Relaxed structures: EuTa2O6

Biaxial strain was applied to EuTa2O6 in the (001) plane. Positive strain is tensile. Indices refer to the conventional cell of the ordered crystal (P4/mmm). The atoms and the rest of the lattice relaxed, so that the only stress is the imposed one.

EuTa2O6 (P4/mmm), spin-polarized, relaxed in PBE (VASP):
{"group": "P4/mmm", "cell": {"a": 3.967, "c": 8.005}, "sites": [["Eu", "1a", 0, 0, 0], ["O", "1c", 0.5, 0.5, 0], ["O", "1d", 0.5, 0.5, 0.5], ["O", "4i", 0, 0.5, 0.2294], ["Ta", "2h", 0.5, 0.5, 0.2594]]}

EuTa2O6 (P4/mmm), -0.8% biaxial strain in the (001) plane, spin-polarized, relaxed in PBE (VASP):
{"group": "P4/mmm", "cell": {"a": 3.935, "c": 8.043}, "sites": [["Eu", "1a", 0, 0, 0], ["O", "1c", 0.5, 0.5, 0], ["O", "1d", 0.5, 0.5, 0.5], ["O", "4i", 0, 0.5, 0.2294], ["Ta", "2h", 0.5, 0.5, 0.2605]]}

EuTa2O6 (P4/mmm), -1.6% biaxial strain in the (001) plane, spin-polarized, relaxed in PBE (VASP):
{"group": "P4/mmm", "cell": {"a": 3.904, "c": 8.085}, "sites": [["Eu", "1a", 0, 0, 0], ["O", "1c", 0.5, 0.5, 0], ["O", "1d", 0.5, 0.5, 0.5], ["O", "4i", 0, 0.5, 0.2293], ["Ta", "2h", 0.5, 0.5, 0.2618]]}

EuTa2O6 (P4/mmm), -2.4% biaxial strain in the (001) plane, spin-polarized, relaxed in PBE (VASP):
{"group": "P4/mmm", "cell": {"a": 3.872, "c": 8.134}, "sites": [["Eu", "1a", 0, 0, 0], ["O", "1c", 0.5, 0.5, 0], ["O", "1d", 0.5, 0.5, 0.5], ["O", "4i", 0, 0.5, 0.229], ["Ta", "2h", 0.5, 0.5, 0.2632]]}

EuTa2O6 (P4/mmm), -2.4% biaxial strain in the (001) plane, other dimensions held, spin-polarized, relaxed in PBE (VASP):
{"group": "P4/mmm", "cell": {"a": 3.872, "c": 8.005}, "sites": [["Eu", "1a", 0, 0, 0], ["O", "1c", 0.5, 0.5, 0], ["O", "1d", 0.5, 0.5, 0.5], ["O", "4i", 0, 0.5, 0.2283], ["Ta", "2h", 0.5, 0.5, 0.2615]]}
